Relaxed structures: MnRuAs

In MnRuAs at 6 GPa, every Ru atom was replaced by Fe or Ni. Each began in the structure of MnRuAs, and the atoms and the lattice relaxed at 6 GPa within its symmetry.

MnFeAs (P-62m), at 6 GPa, spin-polarized, relaxed in PBEsol (VASP):
{"group": "P-62m", "cell": {"a": 6.141, "c": 3.336}, "sites": [["As", "1b", 0, 0, 0.5], ["As", "2c", "1/3", "2/3", 0], ["Fe", "3f", 0, 0.2562, 0], ["Mn", "3g", 0, 0.5958, 0.5]]}

MnNiAs (P-62m), at 6 GPa, spin-polarized, relaxed in PBEsol (VASP):
{"group": "P-62m", "cell": {"a": 5.979, "c": 3.491}, "sites": [["As", "1b", 0, 0, 0.5], ["As", "2c", "1/3", "2/3", 0], ["Mn", "3g", 0, 0.5964, 0.5], ["Ni", "3f", 0, 0.2553, 0]]}
